Mg4MnPd5 (P4/mmm)

The starting structure is a calculated one from the Alexandria database (agm003648755).

How was it computed?
r2SCAN: meta-GGA DFT (our DFT code), gave the structure
HSE06: hybrid DFT (our DFT code), relaxed for itself
PBEsol: plane-wave DFT (our DFT code), relaxed for itself

Computing times, on virtual CPUs of a shared AMD EPYC server
Method | k-points | One run
r2SCAN (our DFT code) | 11×11×2 | 1.8 min on 1 CPU
PBEsol (our DFT code) | 11×11×2 | 63 s on 1 CPU
MS-B86bl (VASP) | 11×11×2 | not given
r2SCAN (our DFT code, second run) | 11×11×2 | 60 s on 1 CPU
HSE06 (our DFT code) | 10×10×2 | 64 s on 12 CPUs
PBEsol+DMFT (w2dynamics) | 12×12×2 | not given
One run is the wall time to compute the 10-atom cell from scratch, at fixed geometry with those k-points, plus any analysis of its bands, orbitals and charges, which differs between methods. DMFT's k-points and times are for primitive cells, which can have fewer atoms, and one run covers its bands and all the iterations of its loop.

r2SCAN: This metal's shear constants change too much with the k-mesh or smearing to give. The formation energy's elemental references include antiferromagnetic fcc Mn. HSE06 tends to make a metal's bands too wide and its moments too large, so a GGA is often nearer to measurement. Bulk Mg4MnPd5 was computed with parallel spins. At its relaxed geometry under PBEsol, the lower of two antiparallel starts ends about 90 meV per magnetic atom lower, so the moment, gap and stability given are not the ground state's.

Where are the atoms?
data_Mg4MnPd5
_symmetry_space_group_name_H-M 'P4/mmm'
_symmetry_Int_Tables_number 123
_cell_length_a 3.04
_cell_length_b 3.04
_cell_length_c 16.825
_cell_angle_alpha 90
_cell_angle_beta 90
_cell_angle_gamma 90
loop_
_atom_site_label
_atom_site_fract_x
_atom_site_fract_y
_atom_site_fract_z
Mg1 0 0 0.1977
Mg2 0 0 0.3994
Mn1 0 0 0
Pd1 0.5 0.5 0.5
Pd2 0.5 0.5 0.0962
Pd3 0.5 0.5 0.2984

What is known of its stability?
At 0 K, PBEsol finds no imaginary vibration at the zone centre.

What does the calculation predict?
Method | Formation energy (eV/atom) | Spin moment per atom (μB) | Volume per atom (Å³) | Bulk modulus (GPa)
r2SCAN | −0.674 | 0.46 | 15.55 | 109
HSE06 | −0.826 | 0.48 | 15.78 | n/a
PBEsol | −0.578 | 0.43 | 15.28 | 113

It has no band gap in r2SCAN. It has none in HSE06 either. Dynamical mean-field theory (PBEsol+DMFT in w2dynamics; U = 6 eV and J = 0.76 eV on Mn d; U = 5.1 eV and J = 0.7 eV on Pd d) describes the paramagnet at 600 K. Such results depend on U and J. The paramagnet is a metal whose carriers scatter strongly off the large moments of Mn, so no mass enhancement is given. It has unscreened d moments of up to 3.9 μB.